Relaxed structures: Cd2Zn2S3Se

One point defect at a time was put into Cd2Zn2S3Se: Se-on-S antisite (site 1 of 2); Zn vacancy; Se vacancy. The perfect cell has 32 atoms. Its lattice was held, and the atoms relaxed.

Cd2Zn2S3Se (Amm2), relaxed in r2SCAN+rVV10:
{"group": "Amm2", "cell": {"a": 3.971, "b": 7.998, "c": 11.493}, "sites": [["Cd", "2a", 0, 0, 0.0074], ["Cd", "2a", 0, 0, 0.4995], ["S", "2b", 0.5, 0, 0.3618], ["S", "4d", 0, 0.2482, 0.6375], ["Se", "2b", 0.5, 0, 0.862], ["Zn", "4e", 0.5, 0.2427, 0.2472]]}

A neutral Se-on-S antisite (site 1 of 2) in Cd2Zn2S3Se (Amm2), 32-atom cell, relaxed in r2SCAN:
32
Lattice="0 -8.0355 0 7.9813 -4.0177 5.7674 -7.9813 4.0177 5.7674" pbc="T T T"
Cd 0 -8.029 0.08
S 0 -6.014 1.585
S 0 -2.021 1.572
Zn -1.996 -6.086 2.845
Zn 1.996 -6.086 2.845
Zn -1.989 -1.95 2.829
Zn 1.989 -1.95 2.829
S 2.005 -8.044 4.151
Se -2.005 -4.011 4.151
Se 2.005 -4.011 4.151
S -2.005 -0.008 4.151
Cd 0 -0.055 5.711
Cd 3.97 -8.035 5.773
Cd 0 -3.965 5.801
Cd -3.97 0.001 5.773
Cd -3.968 -4.018 5.859
Cd 3.968 -4.018 5.859
S 3.983 -10.032 7.355
Se 0 -6.044 7.355
S 4.002 -6.039 7.351
S -3.983 -1.996 7.355
S 0 -1.996 7.364
S -4.002 1.997 7.351
Zn -1.996 -2.068 8.625
Zn 1.996 -2.068 8.625
Zn -2.072 -5.966 8.679
Zn 2.072 -5.966 8.679
Se 2.011 -8.046 9.965
S -2.011 -4.006 9.966
S 2.011 -4.006 9.966
Se -2.011 -0.011 9.965
Cd 0 -4.023 11.529

A neutral Se-on-S antisite (site 1 of 2) in Cd2Zn2S3Se (Amm2), 32-atom cell, relaxed in PBEsol:
32
Lattice="0 -7.9801 0 7.9258 -3.99 5.716 -7.9258 3.99 5.716" pbc="T T T"
Cd 0 -7.973 0.08
S 0 -5.971 1.568
S 0 -2.007 1.554
Zn -1.982 -6.048 2.819
Zn 1.982 -6.048 2.819
Zn -1.975 -1.934 2.802
Zn 1.975 -1.934 2.802
S 1.991 -7.989 4.12
Se -1.991 -3.983 4.114
Se 1.991 -3.983 4.114
S -1.991 -0.009 4.12
Cd 3.942 -7.979 5.723
Cd 0 -3.938 5.75
Cd 0 -0.055 5.659
Cd -3.942 0.001 5.723
Cd -3.941 -3.99 5.808
Cd 3.941 -3.99 5.808
S 3.956 -9.962 7.286
Se 0 -6.003 7.29
S 3.974 -5.998 7.281
S -3.956 -1.982 7.286
S 0 -1.981 7.294
S -3.974 1.982 7.281
Zn -1.982 -2.057 8.546
Zn 1.982 -2.057 8.546
Zn -2.059 -5.921 8.602
Zn 2.059 -5.921 8.602
Se 1.996 -7.991 9.876
S -1.997 -3.977 9.884
S 1.997 -3.977 9.884
Se -1.996 -0.011 9.876
Cd 0 -3.995 11.427

A neutral Se-on-S antisite (site 1 of 2) in Cd2Zn2S3Se (Amm2), 32-atom cell, relaxed in r2SCAN+rVV10:
32
Lattice="0 -7.9982 0 7.9423 -3.9991 5.7467 -7.9423 3.9991 5.7467" pbc="T T T"
Cd 0 -7.991 0.081
S 0 -5.983 1.58
S 0 -2.013 1.565
Zn -1.986 -6.058 2.834
Zn 1.986 -6.058 2.834
Zn -1.979 -1.941 2.817
Zn 1.979 -1.941 2.817
S 1.995 -8.007 4.134
Se -1.995 -3.992 4.136
Se 1.995 -3.992 4.136
S -1.995 -0.009 4.134
Cd 0 -0.056 5.688
Cd 3.949 -7.998 5.751
Cd -3.947 -3.999 5.84
Cd 3.947 -3.999 5.84
Cd 0 -3.946 5.783
Cd -3.949 0.001 5.751
S 3.964 -9.983 7.329
Se 0 -6.018 7.329
S 3.982 -6.013 7.324
S -3.964 -1.985 7.329
S 0 -1.984 7.339
S -3.982 1.985 7.324
Zn -2.061 -5.938 8.648
Zn 2.061 -5.938 8.648
Zn -1.986 -2.058 8.594
Zn 1.986 -2.058 8.594
Se 2.001 -8.009 9.931
S -2.002 -3.987 9.93
S 2.002 -3.987 9.93
Se -2.001 -0.011 9.931
Cd 0 -4.005 11.485

A neutral Zn vacancy in Cd2Zn2S3Se (Amm2), 32-atom cell, relaxed in r2SCAN:
31
Lattice="0 -8.0355 0 7.9813 -4.0177 5.7674 -7.9813 4.0177 5.7674" pbc="T T T"
Cd -0.028 -4.046 0.026
Cd 0.012 -7.943 0.186
S -0.053 -5.952 1.644
S -0.001 -2.008 1.588
Zn -2.024 -6.081 2.812
Zn -1.997 -1.924 2.848
Zn 1.995 -1.978 2.9
Se 1.995 -4.179 4
S 1.995 -8.114 4.185
Se -2.024 -4.003 4.194
S -2.001 0.02 4.169
Cd 0.04 -8.052 5.727
Cd 3.95 -8.052 5.727
Cd 0.086 -4.031 5.778
Cd 3.905 -4.031 5.778
Cd -3.963 -0.029 5.793
Cd -4.002 -3.926 5.954
S 0.004 -6.04 7.333
S 3.986 -6.04 7.333
S 0.038 -2.027 7.334
S 3.953 -2.027 7.334
S -3.99 -6.025 7.355
S -3.937 -1.935 7.411
Zn 1.995 -5.957 8.616
Zn -1.994 -5.942 8.615
Zn -1.967 -2.063 8.579
Zn 1.995 -2.089 8.645
S -1.99 -3.998 9.936
Se 1.995 -8.031 9.976
S 1.995 -4.026 9.972
Se -1.966 0.015 9.961

A neutral Zn vacancy in Cd2Zn2S3Se (Amm2), 32-atom cell, relaxed in PBEsol:
31
Lattice="0 -7.9801 0 7.9258 -3.99 5.716 -7.9258 3.99 5.716" pbc="T T T"
Cd -0.031 -4.023 0.034
Cd 0.013 -7.877 0.195
S 0.002 -1.991 1.573
S -0.023 -5.903 1.659
Zn -2.011 -6.039 2.783
Zn -1.984 -1.908 2.82
Zn 1.981 -1.968 2.889
Se 1.981 -4.192 3.925
S 1.981 -8.025 4.127
S -1.987 0.021 4.14
Se -2.015 -3.975 4.161
Cd 0.051 -7.998 5.671
Cd 3.912 -7.998 5.671
Cd 0.1 -4.008 5.712
Cd 3.863 -4.008 5.712
Cd -3.931 -0.033 5.75
Cd -3.976 -3.887 5.911
S -3.964 -5.981 7.289
S 0.006 -5.999 7.26
S 3.957 -5.999 7.26
S 0.038 -2.018 7.256
S 3.925 -2.018 7.256
S -3.94 -1.913 7.375
Zn -1.979 -5.898 8.536
Zn 1.981 -5.914 8.538
Zn -1.952 -2.049 8.499
Zn 1.981 -2.081 8.566
Se 1.981 -7.978 9.89
S -1.976 -3.969 9.856
S 1.981 -4 9.896
Se -1.948 0.015 9.877

A neutral Zn vacancy in Cd2Zn2S3Se (Amm2), 32-atom cell, relaxed in r2SCAN+rVV10:
31
Lattice="0 -7.9982 0 7.9423 -3.9991 5.7467 -7.9423 3.9991 5.7467" pbc="T T T"
Cd -0.025 -4.036 0.034
Cd 0.018 -7.899 0.196
S -0.001 -2 1.584
S -0.023 -5.923 1.668
Zn -2.012 -6.051 2.802
Zn -1.99 -1.915 2.836
Zn 1.986 -1.971 2.895
Se 1.986 -4.186 3.96
S 1.986 -8.047 4.141
Se -2.022 -3.983 4.183
S -1.996 0.019 4.157
Cd 0.048 -8.012 5.696
Cd 3.924 -8.012 5.696
Cd 0.093 -4.013 5.748
Cd 3.878 -4.013 5.748
Cd -3.946 -0.037 5.781
Cd -3.989 -3.9 5.943
S 0.005 -6.012 7.302
S 3.966 -6.012 7.302
S 0.036 -2.017 7.299
S 3.935 -2.017 7.299
S -3.97 1.999 7.331
S -3.948 -1.923 7.415
Zn -1.959 -2.052 8.549
Zn -1.981 -5.914 8.583
Zn 1.986 -5.93 8.583
Zn 1.986 -2.082 8.611
Se 1.986 -7.996 9.939
S -1.975 -3.98 9.903
S 1.986 -4.009 9.938
Se -1.949 0.016 9.93

A neutral Se vacancy in Cd2Zn2S3Se (Amm2), 32-atom cell, relaxed in r2SCAN:
{"group": "Imm2", "cell": {"a": 8.035, "b": 15.963, "c": 11.535}, "sites": [["Cd", "4d", 0, 0.0865, 0.0205], ["Cd", "4d", 0, 0.1229, 0.5002], ["Cd", "4d", 0, 0.3681, 0.9949], ["Cd", "4d", 0, 0.3709, 0.4885], ["S", "2a", 0, 0, 0.6381], ["S", "2b", 0, 0.5, 0.6281], ["S", "4d", 0, 0.25, 0.634], ["S", "8e", 0.2408, 0.1248, 0.8646], ["S", "8e", 0.2476, 0.1245, 0.3584], ["Se", "2b", 0, 0.5, 0.1328], ["Se", "4d", 0, 0.2375, 0.1317], ["Zn", "4c", 0.2106, 0.5, 0.763], ["Zn", "4c", 0.2453, 0, 0.7545], ["Zn", "8e", 0.2435, 0.2463, 0.7491]]}

A neutral Se vacancy in Cd2Zn2S3Se (Amm2), 32-atom cell, relaxed in PBEsol:
{"group": "Imm2", "cell": {"a": 7.98, "b": 15.852, "c": 11.432}, "sites": [["Cd", "4d", 0, 0.129, 0.4886], ["Cd", "4d", 0, 0.1312, 0.9938], ["Cd", "4d", 0, 0.3771, 0.5], ["Cd", "4d", 0, 0.413, 0.0217], ["S", "2a", 0, 0, 0.6266], ["S", "2b", 0, 0.5, 0.6378], ["S", "4d", 0, 0.2501, 0.6337], ["S", "8e", 0.2396, 0.3755, 0.866], ["S", "8e", 0.2471, 0.3753, 0.3582], ["Se", "2a", 0, 0, 0.1333], ["Se", "4d", 0, 0.262, 0.1315], ["Zn", "4c", 0.2137, 0, 0.7605], ["Zn", "4c", 0.2449, 0.5, 0.7549], ["Zn", "8e", 0.2432, 0.254, 0.7496]]}

A neutral Se vacancy in Cd2Zn2S3Se (Amm2), 32-atom cell, relaxed in r2SCAN+rVV10:
{"group": "Imm2", "cell": {"a": 7.998, "b": 15.885, "c": 11.493}, "sites": [["Cd", "4d", 0, 0.1292, 0.4878], ["Cd", "4d", 0, 0.1309, 0.9934], ["Cd", "4d", 0, 0.3771, 0.4996], ["Cd", "4d", 0, 0.4131, 0.0247], ["S", "2a", 0, 0, 0.6264], ["S", "2b", 0, 0.5, 0.638], ["S", "4d", 0, 0.2501, 0.6337], ["S", "8e", 0.2384, 0.3754, 0.8663], ["S", "8e", 0.247, 0.3756, 0.3572], ["Se", "2a", 0, 0, 0.1339], ["Se", "4d", 0, 0.2612, 0.1321], ["Zn", "4c", 0.215, 0, 0.7589], ["Zn", "4c", 0.2445, 0.5, 0.7553], ["Zn", "8e", 0.2428, 0.2542, 0.7497]]}
